Relaxed structures: Ag8In

In Ag8In, every In atom was replaced by Cd, Tl or Pb. Each began in the structure of Ag8In, and the atoms and the lattice relaxed within its symmetry.

Ag8In (I4/mmm), relaxed in BEEF-vdW (VASP) (doubtful: the k-mesh, or the interpolation on it, may be too coarse):
{"group": "I4/mmm", "cell": {"a": 8.986, "c": 4.252}, "sites": [["Ag", "8h", 0.1686, 0.1686, 0.5], ["Ag", "8i", 0, 0.3356, 0], ["In", "2a", 0, 0, 0]]}

Ag8In (I4/mmm), relaxed in r2SCAN+rVV10 (our DFT code) (doubtful: the k-mesh, or the interpolation on it, may be too coarse):
{"group": "I4/mmm", "cell": {"a": 8.693, "c": 4.142}, "sites": [["Ag", "8h", 0.1683, 0.1683, 0.5], ["Ag", "8i", 0, 0.3354, 0], ["In", "2a", 0, 0, 0]]}

Ag8In (I4/mmm), relaxed in HSE06 (our DFT code) (doubtful: the k-mesh, or the interpolation on it, may be too coarse):
{"group": "I4/mmm", "cell": {"a": 8.83, "c": 4.191}, "sites": [["Ag", "8h", 0.1681, 0.1681, 0.5], ["Ag", "8i", 0, 0.3352, 0], ["In", "2a", 0, 0, 0]]}

Ag8Cd (I4/mmm), relaxed in PBEsol (our DFT code):
{"group": "I4/mmm", "cell": {"a": 8.664, "c": 4.064}, "sites": [["Ag", "8h", 0.1679, 0.1679, 0.5], ["Ag", "8i", 0, 0.3345, 0], ["Cd", "2a", 0, 0, 0]]}

Ag8Cd (I4/mmm), relaxed in BEEF-vdW (VASP):
{"group": "I4/mmm", "cell": {"a": 8.968, "c": 4.234}, "sites": [["Ag", "8h", 0.1682, 0.1682, 0.5], ["Ag", "8i", 0, 0.3347, 0], ["Cd", "2a", 0, 0, 0]]}

Ag8Cd (I4/mmm), relaxed in r2SCAN+rVV10 (our DFT code):
{"group": "I4/mmm", "cell": {"a": 8.705, "c": 4.09}, "sites": [["Ag", "8h", 0.1679, 0.1679, 0.5], ["Ag", "8i", 0, 0.3345, 0], ["Cd", "2a", 0, 0, 0]]}

Ag8Cd (I4/mmm), relaxed in HSE06 (our DFT code):
{"group": "I4/mmm", "cell": {"a": 8.82, "c": 4.172}, "sites": [["Ag", "8h", 0.1679, 0.1679, 0.5], ["Ag", "8i", 0, 0.3345, 0], ["Cd", "2a", 0, 0, 0]]}

Ag8Tl (I4/mmm), relaxed in PBEsol (our DFT code) (doubtful: the k-mesh, or the interpolation on it, may be too coarse):
{"group": "I4/mmm", "cell": {"a": 8.688, "c": 4.155}, "sites": [["Ag", "8h", 0.1706, 0.1706, 0.5], ["Ag", "8i", 0, 0.3374, 0], ["Tl", "2a", 0, 0, 0]]}

Ag8Tl (I4/mmm), relaxed in BEEF-vdW (VASP) (doubtful: the k-mesh, or the interpolation on it, may be too coarse):
{"group": "I4/mmm", "cell": {"a": 9.067, "c": 4.284}, "sites": [["Ag", "8h", 0.1718, 0.1718, 0.5], ["Ag", "8i", 0, 0.3382, 0], ["Tl", "2a", 0, 0, 0]]}

Ag8Tl (I4/mmm), relaxed in r2SCAN+rVV10 (our DFT code) (doubtful: the k-mesh, or the interpolation on it, may be too coarse):
{"group": "I4/mmm", "cell": {"a": 8.748, "c": 4.168}, "sites": [["Ag", "8h", 0.1709, 0.1709, 0.5], ["Ag", "8i", 0, 0.3376, 0], ["Tl", "2a", 0, 0, 0]]}

Ag8Tl (I4/mmm), relaxed in HSE06 (our DFT code) (doubtful: the k-mesh, or the interpolation on it, may be too coarse):
{"group": "I4/mmm", "cell": {"a": 8.887, "c": 4.216}, "sites": [["Ag", "8h", 0.1705, 0.1705, 0.5], ["Ag", "8i", 0, 0.3374, 0], ["Tl", "2a", 0, 0, 0]]}

Ag8Pb (I4/mmm), relaxed in PBEsol (our DFT code) (doubtful: the k-mesh, or the interpolation on it, may be too coarse):
{"group": "I4/mmm", "cell": {"a": 8.862, "c": 4.073}, "sites": [["Ag", "8h", 0.173, 0.173, 0.5], ["Ag", "8i", 0, 0.339, 0], ["Pb", "2a", 0, 0, 0]]}

Ag8Pb (I4/mmm), relaxed in BEEF-vdW (VASP) (doubtful: the k-mesh, or the interpolation on it, may be too coarse):
{"group": "I4/mmm", "cell": {"a": 9.218, "c": 4.216}, "sites": [["Ag", "8h", 0.1739, 0.1739, 0.5], ["Ag", "8i", 0, 0.3396, 0], ["Pb", "2a", 0, 0, 0]]}

Ag8Pb (I4/mmm), relaxed in r2SCAN+rVV10 (our DFT code) (doubtful: the k-mesh, or the interpolation on it, may be too coarse):
{"group": "I4/mmm", "cell": {"a": 8.925, "c": 4.082}, "sites": [["Ag", "8h", 0.1732, 0.1732, 0.5], ["Ag", "8i", 0, 0.3392, 0], ["Pb", "2a", 0, 0, 0]]}
